Relaxed structures: BiSb7

One point defect at a time was put into BiSb7: Sb vacancy (site 1 of 3); Sb vacancy (site 2 of 3); Bi-on-Sb antisite (site 3 of 3). The perfect cell has 32 atoms. Its lattice was held, and the atoms relaxed.

A neutral Sb vacancy (site 1 of 3) in BiSb7 (R3m), 32-atom cell, relaxed in r2SCAN (VASP):
31
Lattice="-8.7506 -5.0522 -3.9023 8.7506 -5.0522 -3.9023 0 -10.1043 3.9023" pbc="T T T"
Sb 0 -17.677 -4.658
Sb 2.183 -13.896 -4.658
Bi 0.037 -9.969 -4.668
Sb -4.391 -10.057 -4.628
Sb 4.422 -10.122 -4.556
Sb -6.521 -6.303 -4.636
Sb -2.112 -6.298 -4.587
Sb 6.602 -6.347 -4.556
Sb -0.072 -15.115 -3.257
Sb 0.365 -7.112 -3.33
Sb 1.967 -4.338 -3.33
Sb -2.224 -11.349 -3.198
Sb 2.186 -11.377 -3.125
Sb 4.412 -7.6 -3.111
Sb -4.341 -7.549 -3.105
Sb 6.384 -8.738 -0.923
Bi 4.277 -12.73 -0.766
Bi -4.36 -12.639 -0.848
Sb 0.023 -12.705 -0.685
Sb -2.177 -8.884 -0.734
Sb 2.139 -8.852 -0.726
Bi -0.012 -5.045 -0.737
Sb -6.571 -13.915 0.732
Sb -4.361 -10.087 0.732
Sb 4.342 -10.082 0.704
Sb -2.2 -13.886 0.787
Sb 6.57 -13.888 0.778
Sb -0.008 -10.149 0.797
Sb 2.197 -6.321 0.783
Sb -2.264 -6.441 0.868
Sb 0.071 -2.397 0.868

A neutral Sb vacancy (site 1 of 3) in BiSb7 (R3m), 32-atom cell, relaxed in PBE (VASP):
31
Lattice="-8.8173 -5.0906 -3.8766 8.8173 -5.0906 -3.8766 0 -10.1813 3.8766" pbc="T T T"
Sb 0.004 -17.812 -4.646
Sb 2.202 -14.005 -4.646
Sb 4.446 -10.197 -4.553
Sb -4.427 -10.137 -4.616
Bi 0.034 -10.041 -4.641
Sb 6.645 -6.388 -4.553
Sb -6.578 -6.35 -4.64
Sb -2.124 -6.348 -4.585
Sb 0.397 -7.142 -3.289
Sb 1.975 -4.409 -3.289
Sb -0.076 -15.228 -3.227
Sb 2.202 -11.469 -3.097
Sb -2.237 -11.428 -3.144
Sb 4.463 -7.667 -3.065
Sb -4.377 -7.603 -3.095
Sb -8.751 -7.477 -2.996
Sb 6.44 -8.809 -0.904
Bi 4.304 -12.827 -0.764
Bi -4.392 -12.736 -0.839
Sb -2.198 -8.946 -0.763
Sb 0.027 -12.804 -0.709
Sb 2.157 -8.915 -0.739
Bi -0.028 -5.075 -0.711
Sb -6.623 -14.039 0.737
Sb -4.38 -10.153 0.737
Sb 4.37 -10.166 0.732
Sb -2.203 -14 0.799
Sb 6.625 -13.99 0.78
Sb -0.013 -10.225 0.782
Sb 2.22 -6.373 0.795
Sb -2.309 -6.5 0.881

A neutral Sb vacancy (site 2 of 3) in BiSb7 (R3m), 32-atom cell, relaxed in r2SCAN (VASP):
{"group": "R3m", "cell": {"a": 17.501, "c": 11.707}, "sites": [["Bi", "3a", 0, 0, 0.2343], ["Bi", "9b", 0.1669, 0.3339, 0.5678], ["Sb", "9b", 0.0079, 0.5039, 0.7592], ["Sb", "9b", 0.0818, 0.1636, 0.4357], ["Sb", "9b", 0.0827, 0.1655, 0.8979], ["Sb", "9b", 0.1693, 0.0847, 0.1026], ["Sb", "9b", 0.171, 0.0855, 0.5584], ["Sb", "18c", 0.0018, 0.2487, 0.2314], ["Sb", "18c", 0.0071, 0.2532, 0.7738]]}

A neutral Sb vacancy (site 2 of 3) in BiSb7 (R3m), 32-atom cell, relaxed in PBE (VASP):
{"group": "R3m", "cell": {"a": 17.635, "c": 11.63}, "sites": [["Bi", "3a", 0, 0, 0.2349], ["Bi", "9b", 0.167, 0.334, 0.5678], ["Sb", "9b", 0.0092, 0.5046, 0.7572], ["Sb", "9b", 0.0812, 0.1624, 0.4359], ["Sb", "9b", 0.0822, 0.1645, 0.8992], ["Sb", "9b", 0.17, 0.085, 0.1014], ["Sb", "9b", 0.1732, 0.0866, 0.56], ["Sb", "18c", 0.0018, 0.2489, 0.2333], ["Sb", "18c", 0.0076, 0.2534, 0.7719]]}

A neutral Bi-on-Sb antisite (site 3 of 3) in BiSb7 (R3m), 32-atom cell, relaxed in r2SCAN (VASP):
32
Lattice="-8.7506 -5.0522 -3.9023 8.7506 -5.0522 -3.9023 0 -10.1043 3.9023" pbc="T T T"
Sb -0.004 -17.688 -4.652
Sb 2.19 -13.887 -4.652
Sb -4.373 -10.119 -4.656
Bi 0.002 -10.11 -4.671
Sb -2.185 -6.358 -4.679
Sb -6.574 -6.311 -4.654
Sb 2.18 -6.311 -4.653
Sb -2.195 -13.889 -4.647
Sb 4.374 -10.113 -4.63
Sb 6.57 -6.309 -4.63
Sb -0.001 -15.156 -3.165
Sb -4.377 -7.587 -3.178
Sb 4.37 -7.575 -3.156
Sb -0.002 -7.531 -3.151
Sb -2.231 -11.395 -3.14
Sb 2.225 -11.397 -3.135
Bi -4.413 -12.609 -0.788
Sb 0.038 -12.611 -0.777
Bi 4.382 -12.629 -0.768
Sb -2.196 -8.834 -0.752
Sb 2.202 -8.835 -0.754
Bi 0.012 -5.059 -0.748
Sb 0.007 -10.098 0.724
Sb -6.614 -13.917 0.755
Bi -2.15 -13.915 0.783
Sb 2.146 -13.915 0.752
Sb 6.607 -13.911 0.767
Sb 4.377 -10.053 0.763
Sb -4.38 -10.048 0.755
Sb -2.229 -6.346 0.769
Sb 2.239 -6.345 0.761
Sb 0.006 -2.475 0.769

A neutral Bi-on-Sb antisite (site 3 of 3) in BiSb7 (R3m), 32-atom cell, relaxed in PBE (VASP):
32
Lattice="-8.8173 -5.0906 -3.8766 8.8173 -5.0906 -3.8766 0 -10.1813 3.8766" pbc="T T T"
Sb -2.206 -6.419 -4.668
Sb 0 -17.815 -4.642
Sb -2.21 -13.996 -4.63
Sb 2.202 -14 -4.642
Sb -4.401 -10.191 -4.645
Bi -0.002 -10.187 -4.64
Sb 4.409 -10.183 -4.622
Sb -6.623 -6.361 -4.636
Sb 2.196 -6.359 -4.635
Sb 6.614 -6.362 -4.622
Sb 0 -15.272 -3.132
Sb -2.256 -11.486 -3.101
Sb 2.25 -11.49 -3.107
Sb -4.41 -7.648 -3.141
Sb -0.003 -7.583 -3.111
Sb 4.404 -7.633 -3.125
Bi -4.453 -12.701 -0.782
Sb 0.047 -12.697 -0.791
Bi 4.413 -12.722 -0.764
Sb -2.211 -8.901 -0.759
Sb 2.216 -8.91 -0.768
Bi 0.01 -5.096 -0.746
Sb 0.01 -10.174 0.735
Sb -6.674 -14.026 0.768
Bi -2.156 -14.027 0.779
Sb 2.157 -14.023 0.765
Sb 6.667 -14.02 0.769
Sb -4.416 -10.115 0.768
Sb 4.411 -10.121 0.776
Sb -2.255 -6.396 0.778
Sb 2.267 -6.399 0.763
Sb 0.003 -2.485 0.778
